Cu5S4Se (R3m)

This crystal was built from Zn5S4Se (R3m; itself made from ZnS by substitution) by replacing Zn by Cu.

VASP relaxed the cell in PBEsol, with PBE PAW potentials (S, Cu, Se), a 500 eV cutoff, Gaussian smearing of 0.1 eV. A copy was also relaxed with the machine-learned potential PET-OMat-S.

Computing times, on virtual CPUs of a shared server
Method | k-points | One run
PBEsol (VASP) | 9×9×9 | 2.6 min on 12 CPUs
PET-OMat-S | n/a | under 1 s on 1 CPU
One run is the wall time to compute the 10-atom cell from scratch, at fixed geometry with those k-points, plus any analysis of its bands, orbitals and charges, which differs between methods.

The density of states is a broadened average over interpolated bands, and can be 20% or more from the value at the Fermi level itself. The formation energy's elemental references include the S8 molecule.

The crystal is trigonal (R3m). Its primitive cell in POSCAR format:
Cu5S4Se
1.0
-3.62 0 0
1.81 -3.135 0
1.81 1.045 15.3484
S Cu Se
4 5 1
Direct
0.6285 0.3143 0.9428
0.8313 0.9157 0.747
0.0342 0.5171 0.5513
0.5701 0.785 0.3551
0.5312 0.2656 0.7968
0.735 0.8675 0.6025
0.9372 0.4686 0.4058
0.4752 0.7376 0.2128
0.9941 0.9971 0.9912
0.0964 0.0482 0.1446

Property | PBEsol | PET-OMat-S
Formation energy (eV/atom) | −0.185 | −0.171
Volume per atom (Å³) | 17.42 | 18.20
Bulk modulus (GPa) | n/a | 81
Density of states at E_F (states/eV per atom) | 0.77 | n/a

It has no band gap in PBEsol, and the states at the Fermi level are mainly Cu d and S p.

At 0 K, PET-OMat-S finds no imaginary vibration in a supercell of 40 atoms.